Relaxed structures: VW2TaS8

One point defect at a time was put into VW2TaS8: S vacancy (site 2 of 8); V interstitial. The perfect cell has 36 atoms. Its lattice was held, and the atoms relaxed.

A neutral S vacancy (site 2 of 8) in VW2TaS8 (P3m1), 36-atom cell, spin-polarized, relaxed in rVV10:
{"group": "P31m", "cell": {"a": 5.634, "c": 24.623}, "sites": [["S", "1a", 0, 0, 0.3103], ["S", "1a", 0, 0, 0.4378], ["S", "1a", 0, 0, 0.8594], ["S", "2b", "1/3", "2/3", 0.3103], ["S", "2b", "1/3", "2/3", 0.4378], ["S", "2b", "1/3", "2/3", 0.8091], ["S", "2b", "1/3", "2/3", 0.9374], ["S", "3c", 0, 0.3326, 0.6889], ["S", "3c", 0, 0.3329, 0.0567], ["S", "3c", 0, 0.3335, 0.1876], ["S", "3c", 0, 0.3336, 0.5613], ["Ta", "1a", 0, 0, 0.1223], ["Ta", "2b", "1/3", "2/3", 0.1222], ["V", "3c", 0, 0.3996, 0.8737], ["W", "1a", 0, 0, 0.625], ["W", "2b", "1/3", "2/3", 0.6252], ["W", "3c", 0, 0.3333, 0.3741]]}

A neutral S vacancy (site 2 of 8) in VW2TaS8 (P3m1), 36-atom cell, spin-polarized, relaxed in r2SCAN+D3(BJ) (doubtful):
{"group": "P31m", "cell": {"a": 5.558, "c": 24.496}, "sites": [["S", "1a", 0, 0, 0.3107], ["S", "1a", 0, 0, 0.4369], ["S", "1a", 0, 0, 0.8615], ["S", "2b", "1/3", "2/3", 0.3107], ["S", "2b", "1/3", "2/3", 0.4369], ["S", "2b", "1/3", "2/3", 0.8094], ["S", "2b", "1/3", "2/3", 0.9371], ["S", "3c", 0, 0.3326, 0.6879], ["S", "3c", 0, 0.3329, 0.0577], ["S", "3c", 0, 0.3335, 0.1873], ["S", "3c", 0, 0.3336, 0.5617], ["Ta", "1a", 0, 0, 0.1227], ["Ta", "2b", "1/3", "2/3", 0.1225], ["V", "3c", 0, 0.4022, 0.8736], ["W", "1a", 0, 0, 0.6246], ["W", "2b", "1/3", "2/3", 0.6249], ["W", "3c", 0, 0.3333, 0.3738]]}

A neutral V interstitial in VW2TaS8 (P3m1), 36-atom cell, spin-polarized, relaxed in rVV10:
{"group": "P31m", "cell": {"a": 5.634, "c": 24.623}, "sites": [["S", "3c", 0, 0.3299, 0.4328], ["S", "3c", 0, 0.3318, 0.3041], ["S", "3c", 0, 0.3333, 0.9362], ["S", "3c", 0, 0.3334, 0.8162], ["S", "3c", 0, 0.6667, 0.1868], ["S", "3c", 0, 0.6667, 0.056], ["S", "3c", 0, 0.6681, 0.6983], ["S", "3c", 0, 0.67, 0.5696], ["Ta", "3c", 0, 0.3335, 0.1211], ["V", "1a", 0, 0, 0.5012], ["V", "3c", 0, 0.6667, 0.8765], ["W", "3c", 0, 0.3346, 0.6345], ["W", "3c", 0, 0.6654, 0.3679]]}

A neutral V interstitial in VW2TaS8 (P3m1), 36-atom cell, spin-polarized, relaxed in r2SCAN+D3(BJ):
{"group": "P31m", "cell": {"a": 5.558, "c": 24.496}, "sites": [["S", "3c", 0, 0.3303, 0.4324], ["S", "3c", 0, 0.3318, 0.3053], ["S", "3c", 0, 0.3333, 0.936], ["S", "3c", 0, 0.3334, 0.8166], ["S", "3c", 0, 0.6667, 0.1866], ["S", "3c", 0, 0.6667, 0.0571], ["S", "3c", 0, 0.6683, 0.6965], ["S", "3c", 0, 0.6698, 0.5695], ["Ta", "3c", 0, 0.3336, 0.1216], ["V", "1a", 0, 0, 0.5009], ["V", "3c", 0, 0.6667, 0.8765], ["W", "3c", 0, 0.3348, 0.6335], ["W", "3c", 0, 0.6653, 0.3684]]}
